Relaxed structures: Sc3AlN4

Biaxial strain was applied to Sc3AlN4 in the (001) plane. Positive strain is tensile. The atoms and the rest of the lattice relaxed, so that the only stress is the imposed one.

Sc3AlN4 (I4/mmm), -0.5% biaxial strain in the (001) plane, relaxed in PBEsol (VASP):
{"group": "I4/mmm", "cell": {"a": 4.388, "c": 8.731}, "sites": [["Al", "2b", 0, 0, 0.5], ["N", "4c", 0, 0.5, 0], ["N", "4e", 0, 0, 0.2598], ["Sc", "2a", 0, 0, 0], ["Sc", "4d", 0, 0.5, 0.25]]}

Sc3AlN4 (I4/mmm), -0.5% biaxial strain in the (001) plane, relaxed in r2SCAN (VASP):
{"group": "I4/mmm", "cell": {"a": 4.417, "c": 8.771}, "sites": [["Al", "2b", 0, 0, 0.5], ["N", "4c", 0, 0.5, 0], ["N", "4e", 0, 0, 0.2617], ["Sc", "2a", 0, 0, 0], ["Sc", "4d", 0, 0.5, 0.25]]}

Sc3AlN4 (I4/mmm), +0.5% biaxial strain in the (001) plane, relaxed in PBEsol (VASP):
{"group": "I4/mmm", "cell": {"a": 4.432, "c": 8.68}, "sites": [["Al", "2b", 0, 0, 0.5], ["N", "4c", 0, 0.5, 0], ["N", "4e", 0, 0, 0.2602], ["Sc", "2a", 0, 0, 0], ["Sc", "4d", 0, 0.5, 0.25]]}

Sc3AlN4 (I4/mmm), +0.5% biaxial strain in the (001) plane, relaxed in r2SCAN (VASP):
{"group": "I4/mmm", "cell": {"a": 4.462, "c": 8.718}, "sites": [["Al", "2b", 0, 0, 0.5], ["N", "4c", 0, 0.5, 0], ["N", "4e", 0, 0, 0.262], ["Sc", "2a", 0, 0, 0], ["Sc", "4d", 0, 0.5, 0.25]]}

Sc3AlN4 (I4/mmm), +1% biaxial strain in the (001) plane, relaxed in PBEsol (VASP):
{"group": "I4/mmm", "cell": {"a": 4.454, "c": 8.655}, "sites": [["Al", "2b", 0, 0, 0.5], ["N", "4c", 0, 0.5, 0], ["N", "4e", 0, 0, 0.2604], ["Sc", "2a", 0, 0, 0], ["Sc", "4d", 0, 0.5, 0.25]]}

Sc3AlN4 (I4/mmm), +1% biaxial strain in the (001) plane, relaxed in r2SCAN (VASP):
{"group": "I4/mmm", "cell": {"a": 4.484, "c": 8.692}, "sites": [["Al", "2b", 0, 0, 0.5], ["N", "4c", 0, 0.5, 0], ["N", "4e", 0, 0, 0.2622], ["Sc", "2a", 0, 0, 0], ["Sc", "4d", 0, 0.5, 0.25]]}

Sc3AlN4 (I4/mmm), +1% biaxial strain in the (001) plane, other dimensions held, relaxed in PBEsol (VASP):
{"group": "I4/mmm", "cell": {"a": 4.454, "c": 8.705}, "sites": [["Al", "2b", 0, 0, 0.5], ["N", "4c", 0, 0.5, 0], ["N", "4e", 0, 0, 0.2602], ["Sc", "2a", 0, 0, 0], ["Sc", "4d", 0, 0.5, 0.25]]}

Sc3AlN4 (I4/mmm), +1% biaxial strain in the (001) plane, other dimensions held, relaxed in r2SCAN (VASP):
{"group": "I4/mmm", "cell": {"a": 4.484, "c": 8.744}, "sites": [["Al", "2b", 0, 0, 0.5], ["N", "4c", 0, 0.5, 0], ["N", "4e", 0, 0, 0.262], ["Sc", "2a", 0, 0, 0], ["Sc", "4d", 0, 0.5, 0.25]]}
